Relaxed structures: Fe3Co4Pd

Biaxial strain was applied to Fe3Co4Pd in the (001) plane. Positive strain is tensile. Indices refer to the conventional cell of the ordered crystal (Pm). On the tetragonal axes of the simpler crystal in which Fe and Co aren't told apart, (001) is of the type {100}. The atoms and the rest of the lattice relaxed, so that the only stress is the imposed one.

Fe3Co4Pd (Pm), -1.5% biaxial strain in the (001) plane, spin-polarized, relaxed in PBEsol (VASP):
{"group": "Pm", "cell": {"a": 5.584, "b": 2.735, "c": 5.927, "beta": 90.37}, "sites": [["Co", "1a", 0.4991, 0, 0.2743], ["Co", "1a", 0.5285, 0, 0.7286], ["Co", "1a", 0.975, 0, 0.7407], ["Co", "1b", 0.7364, 0.5, 0.0111], ["Fe", "1a", 0.0001, 0, 0.2507], ["Fe", "1b", 0.2466, 0.5, 0.5178], ["Fe", "1b", 0.7547, 0.5, 0.4894], ["Pd", "1b", 0.2597, 0.5, 0.9874]]}

Fe3Co4Pd (Pm), -0.75% biaxial strain in the (001) plane, spin-polarized, relaxed in PBEsol (VASP):
{"group": "Pm", "cell": {"a": 5.627, "b": 2.756, "c": 5.856, "beta": 90.34}, "sites": [["Co", "1a", 0.502, 0, 0.274], ["Co", "1a", 0.5264, 0, 0.7285], ["Co", "1a", 0.9765, 0, 0.7416], ["Co", "1b", 0.7356, 0.5, 0.0096], ["Fe", "1a", 0.9979, 0, 0.2498], ["Fe", "1b", 0.2463, 0.5, 0.5153], ["Fe", "1b", 0.7551, 0.5, 0.4918], ["Pd", "1b", 0.2603, 0.5, 0.9894]]}

Fe3Co4Pd (Pm), +0.75% biaxial strain in the (001) plane, spin-polarized, relaxed in PBEsol (VASP):
{"group": "Pm", "cell": {"a": 5.712, "b": 2.797, "c": 5.721, "beta": 90.25}, "sites": [["Co", "1a", 0.5071, 0, 0.2727], ["Co", "1a", 0.5233, 0, 0.729], ["Co", "1a", 0.9787, 0, 0.7428], ["Co", "1b", 0.7347, 0.5, 0.0072], ["Fe", "1a", 0.994, 0, 0.2484], ["Fe", "1b", 0.246, 0.5, 0.5111], ["Fe", "1b", 0.7554, 0.5, 0.4959], ["Pd", "1b", 0.2608, 0.5, 0.9928]]}

Fe3Co4Pd (Pm), +1.5% biaxial strain in the (001) plane, spin-polarized, relaxed in PBEsol (VASP):
{"group": "Pm", "cell": {"a": 5.656, "b": 2.818, "c": 5.754, "beta": 90.22}, "sites": [["Co", "1a", 0.2719, 0, 0.509], ["Co", "1a", 0.7296, 0, 0.5225], ["Co", "1a", 0.7432, 0, 0.9793], ["Co", "1b", 0.0065, 0.5, 0.7346], ["Fe", "1a", 0.2478, 0, 0.9925], ["Fe", "1b", 0.4973, 0.5, 0.7553], ["Fe", "1b", 0.5096, 0.5, 0.246], ["Pd", "1b", 0.994, 0.5, 0.2607]]}

Fe3Co4Pd (Pm), +1.5% biaxial strain in the (001) plane, other dimensions held, spin-polarized, relaxed in PBEsol (VASP):
{"group": "Pm", "cell": {"a": 5.754, "b": 2.818, "c": 5.787, "beta": 90.29}, "sites": [["Co", "1a", 0.5075, 0, 0.2729], ["Co", "1a", 0.5233, 0, 0.7289], ["Co", "1a", 0.979, 0, 0.7422], ["Co", "1b", 0.7342, 0.5, 0.0073], ["Fe", "1a", 0.9938, 0, 0.248], ["Fe", "1b", 0.2463, 0.5, 0.5113], ["Fe", "1b", 0.755, 0.5, 0.4964], ["Pd", "1b", 0.2608, 0.5, 0.993]]}
